Relaxed structures: Ta2AsP

The P and As atoms of Ta2AsP were arranged in different patterns on the sites that they share. All patterns used one cell of 16 atoms with 8 of these sites, and the atoms and the lattice relaxed.

Ta2AsP (P-6m2), P-6m2 order with 25% unlike pairs, relaxed in PBE (VASP):
{"group": "P-6m2", "cell": {"a": 3.367, "c": 6.826}, "sites": [["As", "1a", 0, 0, 0], ["P", "1b", 0, 0, 0.5], ["Ta", "2i", "2/3", "1/3", 0.2607]]}

Ta2AsP (Imm2), relaxed in PBE (VASP):
{"group": "Imm2", "cell": {"a": 3.371, "b": 6.818, "c": 5.839}, "sites": [["As", "2a", 0, 0, 0.9952], ["P", "2b", 0, 0.5, 0.0039], ["Ta", "4d", 0, 0.244, 0.3338]]}

Ta2AsP (P-6m2), P-6m2 order with 62% unlike pairs, relaxed in PBE (VASP):
{"group": "P-6m2", "cell": {"a": 6.741, "c": 6.819}, "sites": [["As", "1d", "1/3", "2/3", 0.5], ["As", "3j", 0.3379, 0.1689, 0], ["P", "1c", "1/3", "2/3", 0], ["P", "3k", 0.3293, 0.1647, 0.5], ["Ta", "2i", "2/3", "1/3", 0.2639], ["Ta", "6n", 0.1663, 0.3326, 0.2524]]}

Ta2AsP (Pmm2), relaxed in PBE (VASP):
{"group": "Pmm2", "cell": {"a": 3.372, "b": 3.399, "c": 5.859}, "sites": [["As", "1c", 0.5, 0, 0.5014], ["P", "1a", 0, 0, 0.9992], ["Ta", "1b", 0, 0.5, 0.3218], ["Ta", "1d", 0.5, 0.5, 0.8443]]}
